Relaxed structures: Cs2RbTaO8

In Cs2RbTaO8, one O atom in 16 (7-fold site) was replaced by N, F or As. All runs used one cell of 24 atoms, in which the atoms and the lattice relaxed.

N substituting for O (7-fold site) in Cs2RbTaO8 (I-42m), 1 in 16, spin-polarized, relaxed in LDA:
24
Lattice="7.2178 0.1252 -0.0058 0.1252 7.2178 -0.0058 -0.0066 -0.0066 7.7337" pbc="T T T"
Ta 0.035 0.035 0.049
Rb 3.656 3.656 0.009
O 5.796 1.579 0.2
O 1.579 5.796 0.2
O 6.326 1.145 1.5
O 1.145 6.326 1.5
Cs 7.277 3.813 1.835
Cs 3.813 7.277 1.835
O 2.699 2.699 2.407
O 4.59 4.59 2.422
O 2.198 2.198 3.693
O 5.087 5.087 3.712
Rb 0.012 0.012 3.871
Ta 3.641 3.641 3.881
O 5.082 2.197 4.058
O 2.197 5.082 4.058
O 4.585 2.691 5.351
O 2.691 4.585 5.351
Cs 7.255 3.68 5.667
Cs 3.68 7.255 5.667
O 0.941 0.941 6.28
O 6.364 6.364 6.338
O 1.494 1.494 7.525
N 5.901 5.901 7.525

F substituting for O (7-fold site) in Cs2RbTaO8 (I-42m), 1 in 16, spin-polarized, relaxed in LDA:
24
Lattice="7.179 0.1899 -0.0566 0.1899 7.179 -0.0566 -0.0654 -0.0654 7.944" pbc="T T T"
Rb 3.527 3.527 -0.042
O 1.487 1.487 0.234
F 5.964 5.964 0.279
O 6.186 1.243 1.251
O 1.243 6.186 1.251
Cs 7.158 3.865 1.93
Cs 3.865 7.158 1.93
O 4.414 4.414 2.414
O 2.539 2.539 2.56
Rb 0.097 0.097 3.704
O 4.971 4.971 3.652
O 2.093 2.093 3.89
Ta 3.532 3.532 3.957
O 5.011 2.138 4.125
O 2.138 5.011 4.125
O 4.531 2.636 5.422
O 2.636 4.531 5.422
Cs 7.082 3.931 5.755
Cs 3.931 7.082 5.755
O 6.742 6.742 5.988
O 1.196 1.196 6.833
Ta 7.275 7.275 7.655
O 5.753 1.639 7.882
O 1.639 5.753 7.882

As substituting for O (7-fold site) in Cs2RbTaO8 (I-42m), 1 in 16, spin-polarized, relaxed in LDA:
24
Lattice="7.3231 0.1679 0.1089 0.1679 7.3231 0.1089 0.1203 0.1203 7.8948" pbc="T T T"
Ta 0.054 0.054 0.059
As 5.713 5.713 0.168
O 5.892 1.603 0.334
O 1.603 5.892 0.334
O 6.495 1.262 1.629
O 1.262 6.495 1.629
Cs 3.727 0.221 2.145
Cs 0.221 3.727 2.145
O 2.903 2.903 2.57
O 4.803 4.803 2.599
O 2.395 2.395 3.85
O 5.285 5.285 3.905
Ta 3.841 3.841 4.051
O 5.266 2.381 4.217
O 2.381 5.266 4.217
Rb 7.506 7.506 4.163
O 4.771 2.864 5.514
O 2.864 4.771 5.514
Cs 7.482 3.845 5.901
Cs 3.845 7.482 5.901
O 1.056 1.056 6.399
O 6.691 6.691 6.687
O 1.608 1.608 7.643
Rb 3.551 3.551 7.878
